Computed properties of Nb4S5Se3 (Cm)

This crystal was derived from Mo4S5Se3 (Cm; itself made from MoS2 by substitution) by replacing Mo by Nb.

Our DFT code relaxed the cell in r2SCAN+D3(BJ), with our DFT code's soft PAW datasets, plane waves to 500 eV, Gaussian smearing of 0.1 eV. A copy was also relaxed with rVV10 (our DFT code).

Computing times, on virtual CPUs of a shared AMD EPYC server
Method | k-points | One run
r2SCAN+D3(BJ) (our DFT code) | 9×6×9 | 3.6 min on 2 CPUs
r2SCAN+D3(BJ) (VASP) | 9×6×9 | not given
rVV10 (our DFT code) | 9×6×9 | 1.9 min on 2 CPUs
MVS (VASP) | 9×6×9 | not given
r2SCAN+D3(BJ)-ATM (our DFT code) | 9×6×9 | 2.5 min on 2 CPUs
HSE06+D3(BJ) (our DFT code) | 5×3×5 | 82 s on 4 CPUs
HISS+SOC (our DFT code) | 5×3×5 | 8.2 min on 12 CPUs
One run is the wall time to compute the 12-atom cell from scratch, at fixed geometry with those k-points, plus any analysis of its bands, orbitals and charges, which differs between methods.

The formation energy's elemental references include the S8 molecule. The density of states is a broadened average over interpolated bands, and can be 20% or more from the value at the Fermi level itself.

The crystal is monoclinic (Cm). Its primitive cell in fractional coordinates:
a, b, c = 3.381, 5.854, 13.056 Å; α, β, γ = 104.4°, 97.44°, 90°
S 0.185 0.8657 0.37
S 0.0602 0.7307 0.1205
S 0.9371 0.2684 0.8742
S 0.317 0.6395 0.6339
S 0.5637 0.2274 0.1273
Se 0.8066 0.1235 0.6133
Se 0.6898 0.3697 0.3797
Se 0.4435 0.7777 0.887
Nb 0.3762 0.0442 0.7525
Nb 0.6228 0.9514 0.2456
Nb 0.8759 0.5274 0.7518
Nb 0.1222 0.4743 0.2443

Method | Formation energy (eV/atom) | Volume per atom (Å³) | Density of states within 0.4 eV of E_F (states/eV per atom)
r2SCAN+D3(BJ) | −1.171 | 20.67 | 0.64
rVV10 | −1.028 | 21.33 | 0.72

It has no band gap in r2SCAN+D3(BJ), and the states at the Fermi level are mainly Nb d. The tight-binding model GFN1-xTB has no result, as it relaxes the crystal to another structure.